Relaxed structures: Ag3Sn

Biaxial strain was applied to Ag3Sn in the (10-10) plane. Positive strain is tensile. The atoms and the rest of the lattice relaxed, so that the only stress is the imposed one.

Ag3Sn (P63/mmc), -1.6% biaxial strain in the (10-10) plane, relaxed in r2SCAN (VASP):
{"group": "Cmcm", "cell": {"a": 5.94, "b": 10.677, "c": 4.707}, "sites": [["Ag", "4c", 0, 0.1624, 0.25], ["Ag", "8g", 0.2465, 0.0803, 0.75], ["Sn", "4c", 0, 0.3314, 0.75]]}

Ag3Sn (P63/mmc), -1.6% biaxial strain in the (10-10) plane, relaxed in PBEsol (VASP):
{"group": "Cmcm", "cell": {"a": 5.856, "b": 10.519, "c": 4.665}, "sites": [["Ag", "4c", 0, 0.163, 0.25], ["Ag", "8g", 0.2469, 0.0804, 0.75], ["Sn", "4c", 0, 0.3311, 0.75]]}

Ag3Sn (P63/mmc), -0.8% biaxial strain in the (10-10) plane, relaxed in r2SCAN (VASP):
{"group": "Cmcm", "cell": {"a": 5.988, "b": 10.566, "c": 4.746}, "sites": [["Ag", "4c", 0, 0.1628, 0.25], ["Ag", "8g", 0.2457, 0.081, 0.75], ["Sn", "4c", 0, 0.3323, 0.75]]}

Ag3Sn (P63/mmc), -0.8% biaxial strain in the (10-10) plane, relaxed in PBEsol (VASP):
{"group": "Cmcm", "cell": {"a": 5.903, "b": 10.415, "c": 4.703}, "sites": [["Ag", "4c", 0, 0.1632, 0.25], ["Ag", "8g", 0.2462, 0.0811, 0.75], ["Sn", "4c", 0, 0.3322, 0.75]]}

Ag3Sn (P63/mmc), +0.8% biaxial strain in the (10-10) plane, relaxed in r2SCAN (VASP):
{"group": "Cmcm", "cell": {"a": 6.085, "b": 10.35, "c": 4.822}, "sites": [["Ag", "4c", 0, 0.1637, 0.25], ["Ag", "8g", 0.2438, 0.0822, 0.75], ["Sn", "4c", 0, 0.3343, 0.75]]}

Ag3Sn (P63/mmc), +0.8% biaxial strain in the (10-10) plane, relaxed in PBEsol (VASP):
{"group": "Cmcm", "cell": {"a": 5.999, "b": 10.205, "c": 4.779}, "sites": [["Ag", "4c", 0, 0.1638, 0.25], ["Ag", "8g", 0.2444, 0.0824, 0.75], ["Sn", "4c", 0, 0.3344, 0.75]]}

Ag3Sn (P63/mmc), +1.6% biaxial strain in the (10-10) plane, relaxed in r2SCAN (VASP):
{"group": "Cmcm", "cell": {"a": 6.133, "b": 10.253, "c": 4.861}, "sites": [["Ag", "4c", 0, 0.164, 0.25], ["Ag", "8g", 0.2428, 0.0828, 0.75], ["Sn", "4c", 0, 0.3354, 0.75]]}

Ag3Sn (P63/mmc), +1.6% biaxial strain in the (10-10) plane, relaxed in PBEsol (VASP):
{"group": "Cmcm", "cell": {"a": 6.046, "b": 10.109, "c": 4.817}, "sites": [["Ag", "4c", 0, 0.1639, 0.25], ["Ag", "8g", 0.2433, 0.0832, 0.75], ["Sn", "4c", 0, 0.3357, 0.75]]}

Ag3Sn (P63/mmc), +1.6% biaxial strain in the (10-10) plane, other dimensions held, relaxed in r2SCAN (VASP):
{"group": "Cmcm", "cell": {"a": 6.133, "b": 10.456, "c": 4.861}, "sites": [["Ag", "4c", 0, 0.1634, 0.25], ["Ag", "8g", 0.2433, 0.0819, 0.75], ["Sn", "4c", 0, 0.3343, 0.75]]}

Ag3Sn (P63/mmc), +1.6% biaxial strain in the (10-10) plane, other dimensions held, relaxed in PBEsol (VASP):
{"group": "Cmcm", "cell": {"a": 6.046, "b": 10.307, "c": 4.817}, "sites": [["Ag", "4c", 0, 0.1637, 0.25], ["Ag", "8g", 0.2438, 0.0821, 0.75], ["Sn", "4c", 0, 0.3343, 0.75]]}
